Relaxed structures: Al2TaNbN4O2

Biaxial strain was applied to Al2TaNbN4O2 in the (001) plane. Positive strain is tensile. Indices refer to the conventional cell of the ordered crystal (P1). The atoms and the rest of the lattice relaxed, so that the only stress is the imposed one.

Al2TaNbN4O2 (P1), -2% biaxial strain in the (001) plane, relaxed in PBE (VASP):
10
Lattice="2.6143 -0.0327 5.3197 5.7161 0.0004 0.0222 -0.0817 5.3415 0.0134" pbc="T T T"
Nb 1.951 1.238 0.134
N 2.186 4.692 0.537
O 4.965 4.138 1.087
Ta 0.933 3.891 1.814
N 1.437 2.005 1.881
Al 7.283 1.199 3.622
N 6.78 4.738 3.55
O 3.195 1.457 4.234
N 6.104 2.066 4.781
Al 6.369 3.871 5.142

Al2TaNbN4O2 (P1), -1% biaxial strain in the (001) plane, relaxed in PBE (VASP):
10
Lattice="2.6313 -0.0393 5.2645 5.7746 0.0005 0.0113 -0.0825 5.396 0.0072" pbc="T T T"
Nb 1.979 1.246 0.128
N 2.221 4.753 0.536
O 5.037 4.152 1.038
Ta 0.949 3.926 1.78
N 1.474 2.04 1.862
N 6.824 4.798 3.495
Al 7.342 1.207 3.584
O 3.2 1.442 4.213
N 6.135 2.094 4.706
Al 6.413 3.903 5.076

Al2TaNbN4O2 (P1), +1% biaxial strain in the (001) plane, relaxed in PBE (VASP):
10
Lattice="2.6652 -0.0546 5.1483 5.8915 0.0005 -0.011 -0.0841 5.505 -0.0075" pbc="T T T"
Nb 2.031 1.265 0.113
N 2.285 4.872 0.521
O 5.177 4.182 0.944
Ta 0.98 3.998 1.709
N 1.538 2.11 1.819
N 6.919 4.914 3.38
Al 7.461 1.223 3.503
O 3.22 1.414 4.153
N 6.206 2.144 4.561
Al 6.504 3.965 4.941

Al2TaNbN4O2 (P1), +2% biaxial strain in the (001) plane, relaxed in PBE (VASP):
10
Lattice="2.6822 -0.0629 5.0877 5.9499 0.0005 -0.0224 -0.0848 5.5595 -0.0157" pbc="T T T"
Nb 2.056 1.275 0.105
N 2.312 4.929 0.508
O 5.243 4.199 0.9
Ta 0.995 4.035 1.672
N 1.565 2.143 1.796
N 6.97 4.97 3.321
Al 7.523 1.232 3.46
O 3.234 1.402 4.115
N 6.244 2.165 4.492
Al 6.55 3.995 4.872

Al2TaNbN4O2 (P1), +2% biaxial strain in the (001) plane, other dimensions held, relaxed in PBE (VASP):
10
Lattice="2.7008 -0.0476 5.2076 5.95 0.0005 -0.0003 -0.085 5.5595 0.0002" pbc="T T T"
Nb 2.043 1.285 0.137
N 2.327 4.939 0.553
O 5.268 4.196 0.916
Ta 1.002 4.047 1.724
N 1.575 2.153 1.854
N 6.973 4.971 3.414
Al 7.532 1.242 3.562
O 3.231 1.401 4.261
N 6.251 2.175 4.618
Al 6.583 4.014 4.998
